Relaxed structures: MgInAlSe4

In MgInAlSe4, every Mg atom was replaced by Be, Ca or Cd. Each began in the structure of MgInAlSe4, and the atoms and the lattice relaxed within its symmetry.

MgInAlSe4 (I-4), relaxed in BLYP (SIESTA):
{"group": "I-4", "cell": {"a": 6.095, "c": 11.302}, "sites": [["Al", "2d", 0, 0.5, 0.75], ["In", "2b", 0, 0, 0.5], ["Mg", "2a", 0, 0, 0], ["Se", "8g", 0.2425, 0.2519, 0.8605]]}

BeInAlSe4 (I-4), relaxed in r2SCAN (our DFT code):
{"group": "I-4", "cell": {"a": 5.576, "c": 10.838}, "sites": [["Al", "2d", 0, 0.5, 0.75], ["Be", "2a", 0, 0, 0], ["In", "2b", 0, 0, 0.5], ["Se", "8g", 0.2179, 0.7716, 0.131]]}

BeInAlSe4 (I-4), relaxed in PBEsol (our DFT code):
{"group": "I-4", "cell": {"a": 5.516, "c": 10.744}, "sites": [["Al", "2d", 0, 0.5, 0.75], ["Be", "2a", 0, 0, 0], ["In", "2b", 0, 0, 0.5], ["Se", "8g", 0.2105, 0.7669, 0.1328]]}

CaInAlSe4 (I-4), relaxed in r2SCAN (our DFT code):
{"group": "I-4", "cell": {"a": 6.679, "c": 9.212}, "sites": [["Al", "2d", 0, 0.5, 0.75], ["Ca", "2a", 0, 0, 0], ["In", "2b", 0, 0, 0.5], ["Se", "8g", 0.2136, 0.7534, 0.6516]]}

CaInAlSe4 (I-4), relaxed in PBEsol (our DFT code):
{"group": "I-4", "cell": {"a": 6.686, "c": 8.61}, "sites": [["Al", "2d", 0, 0.5, 0.75], ["Ca", "2a", 0, 0, 0], ["In", "2b", 0, 0, 0.5], ["Se", "8g", 0.2189, 0.761, 0.6625]]}

CdInAlSe4 (I-4), relaxed in r2SCAN (our DFT code):
{"group": "I-4", "cell": {"a": 5.985, "c": 10.954}, "sites": [["Al", "2d", 0, 0.5, 0.75], ["Cd", "2a", 0, 0, 0], ["In", "2b", 0, 0, 0.5], ["Se", "8g", 0.2432, 0.7516, 0.6429]]}

CdInAlSe4 (I-4), relaxed in BLYP (SIESTA):
{"group": "I-4", "cell": {"a": 6.153, "c": 11.335}, "sites": [["Al", "2d", 0, 0.5, 0.75], ["Cd", "2a", 0, 0, 0], ["In", "2b", 0, 0, 0.5], ["Se", "8g", 0.2432, 0.7496, 0.6433]]}

CdInAlSe4 (I-4), held on the lattice of MgInAlSe4, relaxed in r2SCAN (our DFT code):
{"group": "I-4", "cell": {"a": 5.929, "c": 10.944}, "sites": [["Al", "2d", 0, 0.5, 0.75], ["Cd", "2a", 0, 0, 0], ["In", "2b", 0, 0, 0.5], ["Se", "8g", 0.2459, 0.7539, 0.6439]]}
